Relaxed structures: MoP4

Films of MoP4 with (001) faces were cut to different thicknesses. Each has the bulk's composition, and bare surfaces. The in-plane lattice was held at the bulk's, and all atoms relaxed.

MoP4 (C2/c), relaxed in PBE (Quantum ESPRESSO):
{"group": "C2/c", "cell": {"a": 5.342, "b": 11.218, "c": 5.86, "beta": 110.68}, "sites": [["Mo", "4e", 0, 0.0589, 0.25], ["P", "8f", 0.2214, 0.4056, 0.3172], ["P", "8f", 0.2227, 0.278, 0.8106]]}

The (001) surface of MoP4 (C2/c), 5.5 Å film, relaxed in PBE (Quantum ESPRESSO):
10
Lattice="6.2127 -0.0007 0 -2.2965 4.8236 0 0 0 16.473" pbc="T T F"
P 1.708 3.7 6.37
P 0.907 0.342 6.723
P -0.386 3.238 7.05
Mo 4.934 0.998 7.088
P 2.551 1.786 7.103
P 4.817 0.502 9.423
P 1.88 1.955 9.37
Mo -0.502 2.742 9.385
P 3.525 3.399 9.75
P 2.724 0.041 10.103

The (001) surface of MoP4 (C2/c), 8.2 Å film, relaxed in PBE (Quantum ESPRESSO):
15
Lattice="6.2127 -0.0007 0 -2.2965 4.8236 0 0 0 19.2123" pbc="T T F"
P 1.666 3.752 6.347
P 0.882 0.362 6.713
Mo 4.935 1.062 7.057
P 2.545 1.848 7.054
P -0.366 3.301 7.158
P 1.87 1.977 9.22
P 4.888 0.447 9.292
Mo -0.449 2.655 9.606
P 3.498 3.365 9.921
P 2.784 0.058 9.993
P 0.105 2.312 12.054
P 3.109 0.664 12.158
Mo 4.006 3.014 12.155
P 0.907 0.31 12.5
P 1.736 3.605 12.865

The (001) surface of MoP4 (C2/c), 11.0 Å film, relaxed in PBE (Quantum ESPRESSO):
20
Lattice="6.2127 -0.0007 0 -2.2965 4.8236 0 0 0 21.9517" pbc="T T F"
P 1.689 3.787 6.348
P 0.915 0.395 6.662
P 2.571 1.883 7.041
Mo 4.969 1.098 7.079
P -0.351 3.331 7.145
P 1.872 2.011 9.196
P 4.898 0.448 9.294
Mo -0.479 2.676 9.597
P 2.754 0.073 9.932
P 3.466 3.369 9.997
P 3.083 0.715 12.019
P 0.075 2.242 11.955
Mo 4.02 2.936 12.355
P 0.94 0.339 12.657
P 1.668 3.6 12.756
P 3.891 2.28 14.807
P 0.97 3.729 14.911
Mo -1.428 4.514 14.872
P 4.922 0.392 15.29
P 1.851 1.824 15.604
